Relaxed structures: PtAg3Zn4

In PtAg3Zn4, every Pt atom was replaced by Co, Cu or Rh. Each began in the structure of PtAg3Zn4, and the atoms and the lattice relaxed within its symmetry.

CoAg3Zn4 (P4/mmm), relaxed in PBEsol:
{"group": "P4/mmm", "cell": {"a": 2.859, "c": 13.884}, "sites": [["Ag", "1b", 0, 0, 0.5], ["Ag", "2g", 0, 0, 0.2324], ["Co", "1a", 0, 0, 0], ["Zn", "2h", 0.5, 0.5, 0.0998], ["Zn", "2h", 0.5, 0.5, 0.3658]]}

CuAg3Zn4 (P4/mmm), relaxed in PBEsol:
{"group": "P4/mmm", "cell": {"a": 3.004, "c": 12.809}, "sites": [["Ag", "1b", 0, 0, 0.5], ["Ag", "2g", 0, 0, 0.2378], ["Cu", "1a", 0, 0, 0], ["Zn", "2h", 0.5, 0.5, 0.1065], ["Zn", "2h", 0.5, 0.5, 0.369]]}

RhAg3Zn4 (P4/mmm), relaxed in PBEsol:
{"group": "P4/mmm", "cell": {"a": 3.026, "c": 12.788}, "sites": [["Ag", "1b", 0, 0, 0.5], ["Ag", "2g", 0, 0, 0.2412], ["Rh", "1a", 0, 0, 0], ["Zn", "2h", 0.5, 0.5, 0.111], ["Zn", "2h", 0.5, 0.5, 0.3708]]}
